Relaxed structures: GaAlN2

In GaAlN2, every N atom was replaced by P, As or Sb. Each began in the structure of GaAlN2, and the atoms and the lattice relaxed within its symmetry.

GaAlP2 (Cm), relaxed in r2SCAN (VASP):
{"group": "Cm", "cell": {"a": 14.334, "b": 3.853, "c": 9.205, "beta": 105.84}, "sites": [["Al", "2a", 0.0555, 0, 0.6114], ["Al", "2a", 0.1109, 0, 0.222], ["Al", "2a", 0.2776, 0.5, 0.5553], ["Ga", "2a", 0.2231, 0.5, 0.9444], ["Ga", "2a", 0.3889, 0, 0.277], ["Ga", "2a", 0.4449, 0, 0.889], ["P", "2a", 0.0138, 0.5, 0.1528], ["P", "2a", 0.0695, 0.5, 0.7643], ["P", "2a", 0.1802, 0, 0.4865], ["P", "2a", 0.2358, 0, 0.0972], ["P", "2a", 0.3474, 0.5, 0.8194], ["P", "2a", 0.4024, 0.5, 0.4306]]}

GaAlAs2 (Cm), relaxed in r2SCAN (VASP):
{"group": "Cm", "cell": {"a": 14.889, "b": 4.003, "c": 9.56, "beta": 105.86}, "sites": [["Al", "2a", 0.0558, 0, 0.6114], ["Al", "2a", 0.1109, 0, 0.2221], ["Al", "2a", 0.2776, 0.5, 0.5549], ["As", "2a", 0.014, 0.5, 0.1529], ["As", "2a", 0.0694, 0.5, 0.764], ["As", "2a", 0.1803, 0, 0.4865], ["As", "2a", 0.2358, 0, 0.0975], ["As", "2a", 0.3471, 0.5, 0.8191], ["As", "2a", 0.4026, 0.5, 0.431], ["Ga", "2a", 0.223, 0.5, 0.9446], ["Ga", "2a", 0.3891, 0, 0.2771], ["Ga", "2a", 0.4446, 0, 0.8889]]}

GaAlSb2 (Cm), relaxed in r2SCAN (VASP):
{"group": "Cm", "cell": {"a": 16.171, "b": 4.346, "c": 10.378, "beta": 105.93}, "sites": [["Al", "2a", 0.0555, 0, 0.6117], ["Al", "2a", 0.1111, 0, 0.2217], ["Al", "2a", 0.2782, 0.5, 0.5553], ["Ga", "2a", 0.2229, 0.5, 0.9443], ["Ga", "2a", 0.3888, 0, 0.2762], ["Ga", "2a", 0.4445, 0, 0.8896], ["Sb", "2a", 0.0134, 0.5, 0.1527], ["Sb", "2a", 0.0691, 0.5, 0.7656], ["Sb", "2a", 0.1804, 0, 0.487], ["Sb", "2a", 0.2362, 0, 0.0964], ["Sb", "2a", 0.3475, 0.5, 0.8204], ["Sb", "2a", 0.4024, 0.5, 0.429]]}
